Ca2Ni (Cmcm)

The starting structure is a calculated one from the Alexandria database (agm002050731).

r2SCAN: meta-GGA DFT (our DFT code), gave the structure
HSE06: hybrid DFT (our DFT code), at the r2SCAN geometry
PBEsol: plane-wave DFT (our DFT code), relaxed for itself
SevenNet-l3i5: machine-learned potential, relaxed for itself

Computing times, on virtual CPUs of a shared Intel Xeon server
Method | k-points | One run
r2SCAN (our DFT code) | 10×9×9 | 1.8 min on 2 CPUs
r2SCAN (VASP) | 10×9×9 | not given
PBEsol (our DFT code) | 10×9×9 | 2.3 min on 4 CPUs
r2SCAN+rVV10 (our DFT code) | 10×9×9 | 2.5 min on 1 CPU
HSE06 (our DFT code) | 10×9×9 | 89 s on 16 CPUs
SevenNet-l3i5 | n/a | under 1 s on 1 CPU
One run is the wall time to compute the 6-atom cell from scratch, at fixed geometry with those k-points, plus any analysis of its bands, orbitals and charges, which differs between methods.

The properties listed below are for a state with no moment on Ni. HSE06 tends to make a metal's bands too wide and its moments too large, so a GGA is often nearer to measurement. The density of states is a broadened average over interpolated bands, and can be 20% or more from the value at the Fermi level itself.

The crystal is orthorhombic (Cmcm). Its primitive cell in JSON:
{"lattice_angstrom": [[0.0, 0.0, -4.0238], [-4.2355, 0.0, 0.0], [-2.1178, 9.9739, 0.0]], "species": ["Ca", "Ca", "Ca", "Ca", "Ni", "Ni"], "fractional": [[0.75, 0.9292, 0.1416], [0.25, 0.0708, 0.8584], [0.75, 0.6857, 0.6286], [0.25, 0.3143, 0.3714], [0.75, 0.5277, 0.9447], [0.25, 0.4723, 0.0553]]}

Property | r2SCAN | HSE06 | PBEsol | SevenNet-l3i5
Formation energy (eV/atom) | −0.045 | n/a | −0.071 | −0.101
Volume per atom (Å³) | 28.33 | n/a | 27.04 | 28.14
Bulk modulus (GPa) | n/a | n/a | n/a | 31
Density of states at E_F (states/eV per atom) | 0.70 | 0.53 | 0.71 | n/a

It has no band gap in r2SCAN. It has none in HSE06 either.

At 0 K, SevenNet-l3i5 finds no imaginary vibration in a supercell of 24 atoms.